Relaxed structures: LaV2Si2C

Superlattices of LaV2Si2C and LaNb2Si2C were built with (001) interfaces. Each has n planes of V and then n of Nb, and n was varied. Indices refer to the conventional cell of the ordered crystal (P4/mmm). Each stands free: its atoms and lattice relaxed, so the two kinds of layer share one in-plane lattice. The two pure crystals are given unstrained, in the same structure.

LaNbVSi2C (P4/mmm), 1 + 1 superlattice, relaxed in PBEsol (VASP):
{"group": "P4/mmm", "cell": {"a": 4.176, "c": 11.175}, "sites": [["C", "1a", 0, 0, 0], ["C", "1b", 0, 0, 0.5], ["La", "2g", 0, 0, 0.2578], ["Nb", "2f", 0, 0.5, 0], ["Si", "2h", 0.5, 0.5, 0.1516], ["Si", "2h", 0.5, 0.5, 0.3705], ["V", "2e", 0, 0.5, 0.5]]}

LaNbVSi2C (P4/mmm), 2 + 2 superlattice, relaxed in r2SCAN (VASP):
{"group": "P4/mmm", "cell": {"a": 4.203, "c": 22.636}, "sites": [["C", "2g", 0, 0, 0.1229], ["C", "2g", 0, 0, 0.3786], ["La", "1a", 0, 0, 0], ["La", "1b", 0, 0, 0.5], ["La", "2g", 0, 0, 0.2589], ["Nb", "4i", 0, 0.5, 0.1295], ["Si", "2h", 0.5, 0.5, 0.0528], ["Si", "2h", 0.5, 0.5, 0.2049], ["Si", "2h", 0.5, 0.5, 0.3142], ["Si", "2h", 0.5, 0.5, 0.4443], ["V", "4i", 0, 0.5, 0.379]]}

LaNbVSi2C (P4/mmm), 2 + 2 superlattice, relaxed in PBEsol (VASP):
{"group": "P4/mmm", "cell": {"a": 4.168, "c": 22.429}, "sites": [["C", "2g", 0, 0, 0.1219], ["C", "2g", 0, 0, 0.3786], ["La", "1a", 0, 0, 0], ["La", "1b", 0, 0, 0.5], ["La", "2g", 0, 0, 0.2586], ["Nb", "4i", 0, 0.5, 0.1295], ["Si", "2h", 0.5, 0.5, 0.0532], ["Si", "2h", 0.5, 0.5, 0.2048], ["Si", "2h", 0.5, 0.5, 0.3139], ["Si", "2h", 0.5, 0.5, 0.4446], ["V", "4i", 0, 0.5, 0.3789]]}
